TiWMo2Al12 (P-1)

TiWMo2Al12 was built from TiMoAl6 (C2/m; itself made from NbAl3 by substitution) by replacing 50% of the Ti by W in an ordered pattern.

Method
GPAW relaxed the cell in PBE, with GPAW's PBE PAW data sets, plane waves to 550 eV, Gaussian smearing of 0.1 eV. A copy was also relaxed with the machine-learned potential PET-OMat-S.

Computing times, on virtual CPUs of a shared server
Method | k-points | One run
PBE (GPAW) | 6×5×4 | 3.4 min on 8 CPUs
revTPSS (VASP) | 6×5×4 | not given
PET-OMat-S | n/a | under 1 s on 1 CPU
One run is the wall time to compute the 16-atom cell from scratch, at fixed geometry with those k-points, plus any analysis of its bands, orbitals and charges, which differs between methods.

The density of states is a broadened average over interpolated bands, and can be 20% or more from the value at the Fermi level itself.

Properties
Method | Formation energy (eV/atom) | Volume per atom (Å³) | Bulk modulus (GPa) | Density of states within 0.4 eV of E_F (states/eV per atom)
PBE | −0.288 | 15.34 | n/a | 0.32
PET-OMat-S | −0.291 | 15.28 | 132 | n/a

It has no band gap in PBE. The force field EAM disagrees on the bulk modulus, giving 63 GPa.

Stability
At 0 K, PET-OMat-S finds no imaginary vibration in a supercell of 32 atoms.

Structure
The crystal is triclinic (P-1). Its primitive cell in POSCAR format:
TiWMo2Al12
1.0
-4.6026 1.9443 0.0012
4.5993 5.8248 -0.0106
-1.5349 -1.9329 -6.8608
Al W Ti Mo
12 1 1 2
Direct
0.6245 0.8789 0.2567
0.136 0.3663 0.2344
0.1847 0.0625 0.377
0.6922 0.5615 0.3718
0.0688 0.6884 0.1261
0.563 0.1848 0.1243
0.364 0.1337 0.7656
0.8755 0.6211 0.7433
0.937 0.3152 0.8757
0.4312 0.8116 0.8739
0.8078 0.9385 0.6282
0.3153 0.4375 0.623
0.25 0.75 0.5
0.75 0.25 0.5
0.9775 0.9784 0.9969
0.5225 0.5216 0.0031